Relaxed structures from a DFT study of interstitial Mo in AlSb (F-43m)

They can include metastable forms and reference structures, such as a clean host or a free molecule. Learned potentials proposed many of the starting structures, and made any amorphous part.

A periodic cell (Al27MoSb27, charge +4), relaxed in r2SCAN+rVV10:
55
Lattice="9.2372 0 -9.2372 0 9.2372 -9.2372 9.2372 9.2372 0" pbc="T T T"
Sb 10.76 10.766 -16.96
Sb 13.897 13.814 -16.904
Sb 16.944 16.947 -16.935
Al 6.205 9.253 -15.405
Al 12.298 9.28 -15.421
Sb 10.806 7.701 -13.854
Sb 13.865 10.844 -13.867
Mo 13.851 13.803 -13.874
Sb 10.779 13.863 -13.878
Sb 16.96 13.852 -13.898
Sb 7.704 10.801 -13.848
Sb 13.838 16.989 -13.846
Al 9.218 9.229 -12.366
Al 15.394 15.435 -12.371
Al 9.241 3.07 -12.301
Al 15.433 9.282 -12.297
Al 12.22 12.317 -12.269
Sb 10.801 4.618 -10.794
Sb 7.702 7.677 -10.777
Sb 13.89 7.686 -10.792
Sb 4.619 10.811 -10.812
Sb 16.965 10.778 -10.764
Sb 13.853 13.823 -10.809
Sb 7.712 13.857 -10.809
Sb 10.765 16.958 -10.768
Sb 10.754 10.684 -10.736
Al 9.234 6.119 -9.257
Al 3.078 6.206 -9.271
Al 6.098 9.24 -9.294
Al 9.271 12.393 -9.259
Al 6.193 3.057 -9.244
Al 12.292 3.064 -9.23
Al 12.414 9.239 -9.221
Al 18.465 9.235 -9.233
Al 6.21 15.412 -9.227
Sb 10.773 7.689 -7.758
Sb 7.768 10.685 -7.798
Sb 7.684 4.623 -7.694
Sb 4.622 7.711 -7.697
Sb 13.873 10.791 -7.671
Sb 10.818 13.863 -7.71
Al 3.114 3.12 -6.16
Al 9.239 3.06 -6.197
Al 0.032 6.209 -6.204
Al 6.166 6.195 -6.164
Al 12.333 6.232 -6.156
Al 6.301 12.278 -6.222
Al 9.292 9.245 -6.131
Sb 4.634 4.651 -4.628
Sb 7.697 7.726 -4.64
Sb 10.788 10.824 -4.644
Al 3.019 0.043 -3.054
Al 6.154 3.116 -3.102
Al 3.097 6.178 -3.081
Al 9.249 6.222 -3.076

A periodic cell (Al27MoSb27, charge +4, atomic moments summing to 1.9 μB), relaxed in r2SCAN+rVV10:
55
Lattice="9.2372 0 -9.2372 0 9.2372 -9.2372 9.2372 9.2372 0" pbc="T T T"
Sb 10.76 10.759 -16.95
Sb 13.86 13.836 -16.917
Sb 16.95 16.937 -16.942
Al 12.283 9.242 -15.432
Sb 13.855 10.798 -13.857
Sb 10.791 13.842 -13.854
Mo 13.855 13.806 -13.86
Sb 16.921 13.843 -13.859
Sb 13.855 16.926 -13.863
Sb 10.787 7.693 -13.846
Sb 7.69 10.783 -13.844
Al 9.227 9.242 -12.353
Al 6.216 6.242 -12.255
Al 15.43 9.241 -12.281
Al 12.222 12.251 -12.227
Sb 10.788 4.617 -10.786
Sb 13.855 7.685 -10.782
Sb 4.623 10.779 -10.792
Sb 16.949 10.762 -10.765
Sb 7.691 13.843 -10.785
Sb 13.85 13.835 -10.795
Sb 10.764 16.938 -10.767
Sb 7.74 7.729 -10.727
Sb 10.728 10.709 -10.723
Al 6.191 3.044 -9.227
Al 9.237 6.118 -9.238
Al 3.045 6.191 -9.233
Al 6.109 9.241 -9.246
Al 12.364 9.241 -9.227
Al 9.238 12.364 -9.238
Sb 7.745 10.711 -7.754
Sb 7.686 4.616 -7.689
Sb 4.621 7.685 -7.692
Sb 10.733 7.726 -7.747
Sb 13.85 10.779 -7.683
Sb 10.785 13.842 -7.689
Al 6.199 0.013 -6.189
Al 9.228 3.048 -6.192
Al 0.015 6.197 -6.189
Al 6.154 6.169 -6.154
Al 12.256 6.241 -6.221
Al 6.257 12.253 -6.244
Al 3.094 3.1 -6.146
Al 9.248 9.244 -6.123
Sb 4.621 4.626 -4.617
Sb 7.69 7.694 -4.63
Sb 10.786 10.782 -4.631
Al 3.043 0.009 -3.051
Al 6.147 3.099 -3.088
Al 3.086 6.169 -3.082
Al 0.012 3.048 -3.047
Al 9.226 6.198 -3.047
Al 3.046 3.044 -0.009
Al 6.195 6.193 -0.002
Al 9.235 9.232 -0.002

A periodic cell (Al27MoSb27, charge +2, atomic moments summing to 1.6 μB), relaxed in r2SCAN+rVV10:
55
Lattice="9.2372 0 -9.2372 0 9.2372 -9.2372 9.2372 9.2372 0" pbc="T T T"
Sb 10.775 10.781 -16.957
Sb 13.887 13.845 -16.911
Sb 16.951 16.96 -16.948
Sb 10.795 7.706 -13.864
Sb 7.711 10.803 -13.854
Sb 13.865 10.829 -13.866
Sb 10.817 13.846 -13.851
Sb 16.95 13.845 -13.889
Mo 13.865 13.869 -13.869
Sb 13.861 17.008 -13.871
Al 9.223 9.22 -12.357
Al 6.16 6.207 -12.344
Al 12.253 12.255 -12.238
Sb 10.798 4.632 -10.792
Sb 7.708 7.686 -10.786
Sb 13.868 7.704 -10.793
Sb 4.642 10.805 -10.788
Sb 16.957 10.784 -10.777
Sb 13.841 13.84 -10.795
Sb 7.71 13.864 -10.789
Sb 10.784 16.962 -10.782
Sb 10.736 10.715 -10.748
Al 9.242 6.132 -9.259
Al 6.138 9.224 -9.273
Al 6.194 3.065 -9.241
Al 3.065 6.199 -9.245
Al 12.358 9.231 -9.235
Al 9.247 12.343 -9.247
Sb 7.745 10.718 -7.758
Sb 7.704 4.639 -7.701
Sb 4.631 7.711 -7.701
Sb 10.763 7.704 -7.739
Sb 13.855 10.799 -7.708
Sb 10.791 13.861 -7.711
Al 6.203 0.043 -6.2
Al 3.098 3.103 -6.164
Al 9.248 3.068 -6.191
Al 0.019 6.198 -6.198
Al 6.163 6.168 -6.163
Al 12.317 6.253 -6.174
Al 3.065 9.257 -6.19
Al 6.266 12.258 -6.228
Al 9.265 9.232 -6.144
Sb 4.63 4.638 -4.63
Sb 7.706 7.708 -4.635
Sb 10.789 10.801 -4.644
Al 3.056 0.044 -3.057
Al 0.02 3.062 -3.066
Al 6.164 3.105 -3.096
Al 3.096 6.166 -3.094
Al 9.253 6.198 -3.066
Al 6.195 9.255 -3.067
Al 0.009 0.006 -0.011
Al 3.071 3.067 -0.006
Al 6.196 6.194 -0.005

A periodic cell (Al27MoSb27), relaxed in r2SCAN+rVV10:
55
Lattice="9.2372 0 -9.2372 0 9.2372 -9.2372 9.2372 9.2372 0" pbc="T T T"
Al 12.32 12.312 -18.461
Sb 10.777 10.782 -16.933
Sb 13.881 13.861 -16.926
Sb 16.943 16.953 -16.94
Al 12.312 9.25 -15.398
Al 9.253 12.316 -15.39
Al 12.329 15.388 -15.387
Al 15.401 18.468 -15.403
Sb 10.779 7.691 -13.865
Sb 7.699 10.778 -13.859
Sb 13.866 10.783 -13.854
Mo 13.856 13.875 -13.852
Sb 16.92 13.861 -13.877
Sb 13.851 16.941 -13.859
Sb 10.788 13.868 -13.832
Al 9.232 9.222 -12.327
Al 15.406 9.248 -12.303
Al 6.16 12.314 -12.317
Al 12.312 12.304 -12.308
Al 18.458 12.311 -12.32
Al 9.249 15.408 -12.299
Al 15.373 15.386 -12.333
Sb 10.777 4.609 -10.78
Sb 7.681 7.677 -10.795
Sb 13.866 7.691 -10.776
Sb 4.617 10.777 -10.778
Sb 10.775 10.76 -10.782
Sb 16.939 10.781 -10.771
Sb 7.702 13.857 -10.776
Sb 13.835 13.863 -10.781
Sb 10.77 16.954 -10.768
Al 9.24 0.012 -9.233
Al 9.234 6.148 -9.241
Al 6.151 9.223 -9.245
Al 12.323 9.224 -9.235
Al 9.242 12.313 -9.242
Al 15.392 12.312 -9.249
Al 6.18 15.403 -9.224
Al 12.298 15.407 -9.246
Sb 7.695 4.611 -7.694
Sb 4.611 7.697 -7.694
Sb 10.786 7.678 -7.691
Sb 7.704 10.758 -7.708
Sb 13.854 10.777 -7.699
Sb 10.774 13.856 -7.7
Al 3.079 3.077 -6.157
Al 6.158 6.156 -6.157
Al 9.242 9.222 -6.154
Al 6.173 12.297 -6.172
Al 9.224 15.4 -6.175
Sb 4.619 4.618 -4.619
Sb 7.696 7.697 -4.611
Sb 10.772 10.777 -4.621
Al 3.08 6.154 -3.077
Al 12.306 9.231 -3.074

A periodic cell (Al27MoSb27, charge -2, atomic moments summing to 1.1 μB), relaxed in r2SCAN+rVV10:
55
Lattice="9.2372 0 -9.2372 0 9.2372 -9.2372 9.2372 9.2372 0" pbc="T T T"
Sb 13.862 13.898 -16.997
Sb 16.918 16.951 -16.967
Sb 10.816 10.775 -16.934
Al 9.31 12.315 -15.37
Al 15.315 12.304 -15.442
Al 12.376 15.39 -15.396
Al 18.412 15.391 -15.406
Sb 10.746 7.691 -13.878
Sb 7.713 10.779 -13.874
Sb 16.883 13.857 -13.89
Sb 13.86 16.976 -13.854
Sb 13.863 10.776 -13.847
Sb 10.832 13.861 -13.82
Mo 13.855 13.88 -13.845
Al 12.289 6.156 -12.321
Al 3.09 9.245 -12.313
Al 9.232 9.223 -12.317
Al 6.174 12.314 -12.323
Al 12.392 12.301 -12.266
Al 18.403 12.311 -12.343
Al 9.303 15.396 -12.312
Al 15.341 15.385 -12.319
Sb 10.745 4.594 -10.798
Sb 7.687 7.671 -10.802
Sb 13.838 7.704 -10.791
Sb 4.637 10.779 -10.777
Sb 10.785 10.778 -10.794
Sb 16.906 10.768 -10.774
Sb 7.741 13.853 -10.798
Sb 13.858 13.89 -10.712
Sb 10.797 16.954 -10.749
Al 9.243 0.021 -9.233
Al 6.143 3.079 -9.219
Al 9.234 6.148 -9.237
Al 3.071 6.152 -9.196
Al 6.171 9.219 -9.241
Al 12.3 9.217 -9.237
Al 9.237 12.283 -9.24
Sb 7.724 4.593 -7.675
Sb 4.633 7.704 -7.684
Sb 10.784 7.67 -7.675
Sb 7.682 10.783 -7.686
Sb 13.834 10.775 -7.698
Sb 10.739 13.851 -7.683
Al 6.178 6.153 -6.151
Al 9.238 9.226 -6.165
Al 15.385 9.241 -6.168
Al 12.302 12.314 -6.152
Al 3.106 9.231 -6.131
Sb 4.615 4.625 -4.614
Sb 7.729 7.69 -4.603
Sb 10.76 10.779 -4.606
Al 6.141 9.225 -3.1
Al 3.098 3.09 -0.018
Al 6.168 6.151 -0.049

A periodic cell (Al27MoSb27, charge -1, atomic moments summing to 0.6 μB), relaxed in r2SCAN+rVV10:
55
Lattice="9.2372 0 -9.2372 0 9.2372 -9.2372 9.2372 9.2372 0" pbc="T T T"
Al 12.326 12.313 -18.435
Al 15.411 15.404 -18.443
Sb 10.802 10.755 -16.911
Sb 13.881 13.865 -16.919
Sb 16.932 16.976 -16.931
Al 9.281 12.314 -15.384
Al 12.361 15.419 -15.355
Al 18.441 15.4 -15.409
Sb 10.755 7.678 -13.852
Sb 13.861 10.717 -13.851
Mo 13.858 13.88 -13.854
Sb 16.916 13.859 -13.878
Sb 13.858 17.022 -13.855
Sb 7.713 10.799 -13.848
Sb 10.8 13.866 -13.831
Al 15.348 15.41 -12.36
Al 12.304 6.147 -12.304
Al 9.228 9.223 -12.314
Al 12.345 12.258 -12.34
Al 18.433 12.308 -12.326
Al 9.273 15.404 -12.302
Sb 10.769 4.588 -10.772
Sb 7.677 7.67 -10.798
Sb 13.851 7.678 -10.755
Sb 16.917 10.749 -10.795
Sb 4.627 10.8 -10.766
Sb 10.78 10.771 -10.788
Sb 7.713 13.876 -10.765
Sb 13.837 13.858 -10.789
Sb 10.784 16.977 -10.778
Al 15.389 12.306 -9.274
Al 12.304 15.4 -9.268
Al 9.242 0.021 -9.233
Al 9.235 6.147 -9.239
Al 6.159 9.223 -9.248
Al 12.312 9.226 -9.234
Al 9.236 12.3 -9.239
Sb 7.705 4.587 -7.704
Sb 4.623 7.678 -7.718
Sb 10.79 7.674 -7.684
Sb 7.686 10.771 -7.697
Sb 13.844 10.797 -7.712
Sb 10.761 13.873 -7.713
Al 6.159 0.05 -6.16
Al 3.07 3.097 -6.167
Al 6.171 6.147 -6.171
Al 9.241 9.226 -6.165
Al 3.095 9.185 -6.141
Al 6.133 12.258 -6.133
Sb 4.617 4.63 -4.62
Sb 7.721 7.677 -4.625
Sb 10.761 10.798 -4.631
Al 3.078 0.05 -3.08
Al 6.167 3.098 -3.073
Al 6.149 9.183 -3.09

A periodic cell (Al27MoSb27, charge +1, atomic moments summing to 0.8 μB), relaxed in r2SCAN+rVV10:
55
Lattice="9.2372 0 -9.2372 0 9.2372 -9.2372 9.2372 9.2372 0" pbc="T T T"
Sb 13.909 13.853 -16.953
Sb 16.959 16.974 -16.954
Sb 10.783 10.803 -16.949
Al 12.316 9.279 -15.412
Al 12.342 15.399 -15.389
Sb 10.796 7.706 -13.874
Sb 7.708 10.796 -13.858
Sb 13.869 10.867 -13.867
Mo 13.868 13.875 -13.867
Sb 16.959 13.852 -13.901
Sb 13.866 16.985 -13.87
Sb 10.776 13.855 -13.832
Al 9.224 9.213 -12.351
Al 15.417 9.279 -12.316
Al 15.388 15.396 -12.349
Al 12.239 12.309 -12.245
Sb 10.794 4.636 -10.794
Sb 7.693 7.67 -10.803
Sb 13.878 7.707 -10.795
Sb 10.758 10.705 -10.76
Sb 4.635 10.795 -10.788
Sb 16.951 10.802 -10.78
Sb 7.718 13.857 -10.781
Sb 13.828 13.852 -10.78
Sb 10.779 16.973 -10.78
Al 9.245 6.151 -9.25
Al 6.146 9.216 -9.273
Al 9.251 0.032 -9.248
Al 6.179 3.084 -9.244
Al 3.055 6.191 -9.248
Al 12.352 9.214 -9.226
Al 9.25 12.31 -9.25
Al 6.209 15.428 -9.247
Sb 7.7 4.639 -7.702
Sb 4.618 7.714 -7.7
Sb 10.801 7.668 -7.701
Sb 7.739 10.708 -7.741
Sb 13.859 10.795 -7.709
Sb 10.782 13.855 -7.718
Al 6.26 12.309 -6.252
Al 6.191 0.028 -6.189
Al 3.092 3.097 -6.167
Al 9.242 3.083 -6.18
Al 6.162 6.174 -6.164
Al 9.274 9.213 -6.15
Al 9.251 15.426 -6.205
Sb 4.631 4.633 -4.631
Sb 7.7 7.714 -4.622
Sb 10.786 10.793 -4.638
Al 3.07 0.026 -3.072
Al 0.015 3.08 -3.078
Al 6.167 3.098 -3.09
Al 3.098 6.169 -3.094
Al 9.247 6.193 -3.056
Al 3.08 3.085 -0.012

A periodic cell (Al64MoSb64, charge -1, atomic moments summing to 0.5 μB), relaxed in r2SCAN+rVV10:
129
Lattice="-12.3163 0 12.3163 0 12.3163 12.3163 -12.3163 12.3163 0" pbc="T T T"
Al -3.073 0.023 3.075
Al -6.163 3.099 3.066
Al -9.233 12.303 3.074
Sb -4.611 4.625 4.616
Sb -7.7 7.696 4.606
Sb -10.784 10.769 4.613
Sb -13.847 13.865 4.627
Al -6.154 0.039 6.157
Al -9.243 3.094 6.153
Al -6.153 6.166 6.155
Al -9.24 9.23 6.155
Al -12.323 12.304 6.163
Al -6.153 12.305 6.155
Al -9.227 15.348 6.167
Al -15.375 15.415 6.165
Sb -7.696 4.63 7.699
Sb -10.79 7.696 7.696
Sb -4.605 7.697 7.702
Sb -13.872 10.765 7.689
Sb -7.697 10.769 7.699
Sb -10.791 13.841 7.706
Sb -16.922 13.881 7.697
Sb -13.833 16.95 7.706
Al -9.238 0.038 9.241
Al -12.331 3.1 9.232
Al -6.151 3.094 9.244
Al -9.24 6.166 9.242
Al -12.334 9.231 9.238
Al -6.152 9.232 9.243
Al -15.405 12.309 9.232
Al -9.241 12.305 9.243
Al -3.069 12.305 9.236
Al -6.163 15.349 9.232
Al -12.317 15.385 9.246
Al -15.375 18.481 9.246
Sb -10.78 4.625 10.783
Sb -13.873 7.682 10.769
Sb -7.693 7.697 10.79
Sb -16.951 10.761 10.761
Sb -10.783 10.761 10.783
Sb -4.608 10.772 10.787
Sb -13.865 13.845 10.779
Sb -7.704 13.841 10.793
Sb -20.015 13.881 10.789
Sb -16.921 16.948 10.79
Sb -10.762 16.936 10.762
Sb -13.834 20.028 10.779
Al -12.32 0.023 12.323
Al -15.392 3.088 12.32
Al -12.319 6.165 12.321
Al -15.403 9.231 12.308
Al -9.236 9.231 12.334
Al -18.48 12.309 12.307
Al -12.321 12.309 12.321
Al -6.16 12.306 12.326
Al -21.547 15.415 12.334
Al -15.386 15.392 12.327
Al -9.245 15.386 12.317
Al -18.466 18.48 12.336
Al -12.305 18.465 12.306
Al -15.384 21.547 12.327
Sb -16.942 7.682 13.839
Sb -20.022 10.765 13.842
Sb -16.935 13.845 13.848
Sb -7.702 16.947 13.836
Sb -10.778 20.027 13.837
Sb -13.847 4.621 13.865
Sb -10.768 7.683 13.875
Sb -13.856 10.762 13.856
Sb -7.688 10.766 13.874
Sb -10.778 13.845 13.863
Sb -23.085 13.865 13.866
Sb -4.623 13.869 13.851
Sb -20.007 16.948 13.877
Sb -13.855 16.955 13.856
Sb -16.932 20.027 13.876
Sb -13.854 23.108 13.858
Al -15.39 6.165 15.394
Al -18.474 9.23 15.379
Al -12.307 9.233 15.404
Al -15.392 12.309 15.39
Al -9.232 12.31 15.405
Al -24.624 15.4 15.405
Al -18.466 15.386 15.395
Al -12.325 15.392 15.387
Al -21.548 18.465 15.437
Al -15.405 18.465 15.407
Al -9.244 18.48 15.376
Al -12.324 21.546 15.388
Al -18.462 21.561 15.434
Sb -13.836 7.684 16.944
Sb -16.928 10.761 16.93
Sb -20.005 13.84 16.92
Sb -13.848 13.845 16.932
Sb -7.696 13.879 16.925
Sb -10.789 16.948 16.923
Sb -20.001 20.016 16.949
Sb -13.876 20.027 16.934
Sb -16.933 23.133 16.935
Sb -10.758 10.761 16.953
Sb -23.074 16.909 16.955
Sb -16.95 16.937 16.95
Al -15.377 9.231 18.476
Al -12.306 12.311 18.479
Al -15.394 15.386 18.466
Al -18.506 18.432 18.506
Al -24.589 18.468 18.482
Al -12.336 18.479 18.468
Al -21.514 21.574 18.511
Al -15.432 21.561 18.465
Sb -13.837 10.766 20.023
Sb -16.918 13.84 20.007
Sb -10.787 13.879 20.016
Sb -20.012 16.87 20.015
Sb -13.877 16.947 20.009
Sb -23.075 20.018 20.029
Mo -20.011 20.041 20.017
Sb -16.95 20.017 20.001
Sb -20.014 23.173 20.013
Al -21.52 18.432 21.523
Al -15.437 18.465 21.55
Al -18.513 21.575 21.518
Al -24.593 21.562 21.566
Sb -13.861 13.869 23.089
Sb -16.948 16.906 23.081
Sb -20.029 20.017 23.08
Sb -23.093 23.133 23.096
Al -18.479 18.466 24.592
Al -21.564 21.562 24.598

A periodic cell (Al64MoSb64, charge +2, atomic moments summing to 1.6 μB), relaxed in r2SCAN+rVV10:
129
Lattice="-12.3163 0 12.3163 0 12.3163 12.3163 -12.3163 12.3163 0" pbc="T T T"
Al -0.014 0.024 0.017
Al -3.061 3.067 0.019
Al -6.135 6.132 0.002
Al -3.064 0.024 3.066
Al -6.153 3.091 3.078
Al -0.018 3.069 3.062
Al -9.235 6.168 3.082
Al -3.083 6.156 3.085
Al -12.315 9.243 3.078
Al -6.16 9.238 3.086
Al -9.248 12.319 3.083
Sb -4.623 4.626 4.623
Sb -7.7 7.705 4.622
Sb -10.776 10.774 4.619
Sb -13.857 13.864 4.626
Al -6.124 0.031 6.124
Al -15.392 9.27 6.138
Al -12.312 12.319 6.148
Al -12.312 18.453 6.139
Al -9.236 3.095 6.157
Al -3.079 3.091 6.153
Al -12.31 6.167 6.16
Al -6.161 6.166 6.16
Al -9.233 9.246 6.163
Al -3.085 9.238 6.161
Al -6.162 12.318 6.163
Sb -7.698 4.627 7.697
Sb -10.772 7.703 7.695
Sb -4.622 7.704 7.7
Sb -13.849 10.778 7.701
Sb -7.696 10.785 7.706
Sb -16.934 13.869 7.702
Sb -10.77 13.86 7.697
Sb -13.854 16.945 7.702
Al -12.317 3.089 9.243
Al -6.158 3.096 9.236
Al -9.234 6.166 9.236
Al -3.082 6.169 9.236
Al -12.308 9.237 9.235
Al -6.156 9.245 9.239
Al -18.472 9.288 9.233
Al -15.399 12.315 9.224
Al -9.236 12.319 9.24
Al -3.078 12.318 9.244
Al -12.343 15.369 9.22
Al -9.274 0.032 9.271
Al -15.389 6.129 9.263
Al -9.31 18.404 9.329
Sb -10.773 4.627 10.772
Sb -13.853 7.7 10.771
Sb -7.694 7.704 10.774
Sb -16.93 10.773 10.782
Sb -10.772 10.777 10.778
Sb -4.615 10.778 10.779
Sb -13.869 13.844 10.779
Sb -20.009 13.87 10.777
Sb -7.694 13.862 10.77
Sb -16.933 16.946 10.78
Sb -10.833 16.875 10.829
Sb -13.85 20.021 10.769
Al -9.243 3.092 12.317
Al -12.31 6.155 12.315
Al -6.159 6.169 12.316
Al -15.393 9.221 12.318
Al -9.231 9.236 12.314
Al -3.075 9.249 12.321
Al -21.574 9.271 12.316
Al -18.487 12.317 12.312
Al -12.317 12.311 12.312
Al -6.15 12.316 12.317
Al -15.402 15.396 12.31
Al -9.222 15.37 12.339
Al -12.335 18.492 12.334
Sb -13.863 10.776 13.849
Sb -16.933 13.845 13.843
Sb -13.856 4.633 13.857
Sb -16.942 7.701 13.856
Sb -10.766 7.699 13.86
Sb -20.009 10.779 13.86
Sb -7.695 10.77 13.862
Sb -10.786 13.844 13.864
Sb -23.086 13.865 13.857
Sb -4.625 13.862 13.857
Sb -20.011 16.945 13.86
Sb -13.857 16.922 13.854
Sb -7.704 16.943 13.854
Sb -16.941 20.021 13.864
Sb -10.769 20.017 13.85
Sb -13.852 23.099 13.861
Al -12.333 9.221 15.379
Al -15.4 12.311 15.394
Al -9.222 12.323 15.391
Al -18.491 15.37 15.371
Al -12.312 15.399 15.4
Al -21.572 18.453 15.406
Al -15.376 18.492 15.378
Al -18.454 21.578 15.413
Sb -13.855 7.7 16.944
Sb -16.938 10.782 16.939
Sb -10.805 10.791 16.907
Sb -13.85 13.846 16.925
Sb -20.016 13.861 16.943
Sb -7.701 13.87 16.933
Sb -23.112 16.921 16.919
Sb -16.883 16.876 16.881
Sb -10.778 16.945 16.931
Sb -13.857 20.017 16.943
Sb -16.917 23.118 16.924
Sb -20.005 20 16.982
Al -18.379 18.402 18.412
Al -9.257 9.329 18.463
Al -12.319 12.326 18.487
Al -21.576 15.408 18.455
Al -15.372 15.371 18.491
Sb -13.852 10.774 20.009
Sb -16.943 13.862 20.018
Sb -10.778 13.872 20.009
Sb -13.854 16.942 20.008
Sb -20.018 16.983 20.014
Sb -23.056 20 20.024
Mo -20.014 20.022 20.014
Sb -16.939 19.996 20
Sb -20.019 23.151 20.01
Al -12.305 9.266 21.572
Al -18.453 15.413 21.575
Sb -13.855 13.862 23.089
Sb -16.915 16.921 23.114
Sb -20.031 19.998 23.082
Sb -23.107 23.118 23.109

A periodic cell (Al64MoSb64), relaxed in r2SCAN+rVV10:
129
Lattice="-12.3163 0 12.3163 0 12.3163 12.3163 -12.3163 12.3163 0" pbc="T T T"
Al -3.074 3.082 0.008
Al -3.073 0.017 3.078
Al -6.163 3.09 3.082
Al -0.006 3.081 3.074
Al -3.083 6.166 3.083
Al -12.318 9.242 3.083
Al -6.169 9.237 3.079
Al -9.24 12.32 3.085
Sb -4.621 4.627 4.621
Sb -7.708 7.699 4.62
Sb -10.778 10.78 4.622
Sb -13.855 13.867 4.626
Al -3.081 3.09 6.162
Al -6.16 6.168 6.159
Al -9.239 9.242 6.164
Al -3.078 9.237 6.167
Al -12.315 12.321 6.16
Al -6.161 12.317 6.164
Sb -7.704 4.626 7.689
Sb -10.782 7.696 7.693
Sb -4.619 7.701 7.707
Sb -13.86 10.774 7.689
Sb -7.696 10.776 7.706
Sb -16.94 13.857 7.691
Sb -10.77 13.86 7.697
Sb -13.85 16.942 7.7
Al -12.317 3.09 9.236
Al -6.165 3.082 9.228
Al -9.236 6.165 9.236
Al -12.321 9.235 9.232
Al -6.151 9.244 9.247
Al -15.403 12.31 9.229
Al -9.235 12.318 9.241
Al -3.078 12.321 9.242
Al -12.317 15.391 9.236
Al -15.392 18.478 9.241
Al -9.235 18.471 9.236
Sb -10.775 4.625 10.775
Sb -13.862 7.692 10.768
Sb -7.688 7.695 10.777
Sb -16.949 10.765 10.766
Sb -10.773 10.767 10.775
Sb -4.61 10.784 10.788
Sb -13.856 13.843 10.772
Sb -20.02 13.859 10.771
Sb -7.691 13.858 10.776
Sb -16.932 16.927 10.772
Sb -10.769 16.93 10.771
Sb -13.85 20.016 10.78
Al -12.321 0.018 12.325
Al -9.233 3.089 12.315
Al -12.314 6.164 12.313
Al -15.403 9.229 12.311
Al -9.228 9.233 12.318
Al -18.485 12.311 12.309
Al -12.317 12.304 12.315
Al -6.154 12.321 12.321
Al -15.396 15.383 12.312
Al -9.235 15.39 12.319
Al -18.465 18.473 12.317
Al -12.314 18.469 12.314
Al -15.387 21.558 12.321
Sb -13.855 16.922 13.85
Sb -13.856 4.63 13.857
Sb -16.948 7.697 13.854
Sb -10.767 7.693 13.86
Sb -20.025 10.777 13.856
Sb -13.858 10.763 13.855
Sb -7.688 10.772 13.858
Sb -16.937 13.844 13.852
Sb -10.775 13.843 13.854
Sb -23.087 13.867 13.858
Sb -4.62 13.868 13.86
Sb -20.008 16.939 13.86
Sb -7.703 16.942 13.854
Sb -16.925 20.013 13.857
Sb -10.784 20.02 13.853
Sb -13.854 23.105 13.861
Al -12.312 9.229 15.399
Al -15.399 12.304 15.394
Al -9.23 12.31 15.398
Al -18.476 15.387 15.392
Al -12.318 15.383 15.392
Al -21.554 18.466 15.409
Al -15.393 18.464 15.394
Al -9.247 18.478 15.394
Al -18.455 21.56 15.402
Sb -13.853 7.697 16.946
Sb -16.941 10.77 16.94
Sb -10.767 10.765 16.943
Sb -13.857 13.844 16.932
Sb -20.016 13.859 16.943
Sb -7.694 13.855 16.936
Sb -23.098 16.932 16.929
Sb -16.937 16.924 16.935
Sb -10.785 16.93 16.929
Sb -19.999 20.013 16.928
Sb -13.861 20.013 16.931
Sb -16.927 23.105 16.926
Al -12.314 12.31 18.478
Al -21.559 15.411 18.469
Al -15.393 15.387 18.475
Al -9.241 15.395 18.472
Al -24.617 18.469 18.472
Al -18.468 18.471 18.469
Al -12.322 18.474 18.47
Al -21.546 21.545 18.481
Al -15.405 21.563 18.458
Al -18.468 24.624 18.465
Sb -13.854 10.776 20.023
Sb -16.938 13.858 20.019
Sb -10.782 13.859 20.015
Sb -20.003 16.932 20.013
Sb -13.863 16.938 20.012
Sb -23.1 20.016 20.028
Mo -20.013 20.022 20.013
Sb -16.929 20.015 20
Sb -20.018 23.106 20.013
Al -18.486 21.546 21.544
Al -9.251 12.313 21.559
Al -18.462 15.407 21.566
Al -15.412 18.467 21.555
Al -24.623 21.566 21.57
Sb -13.855 13.868 23.094
Sb -16.929 16.934 23.103
Sb -20.028 20.015 23.1
Sb -23.102 23.109 23.103
Al -18.475 18.469 24.621
Al -21.57 21.565 24.624
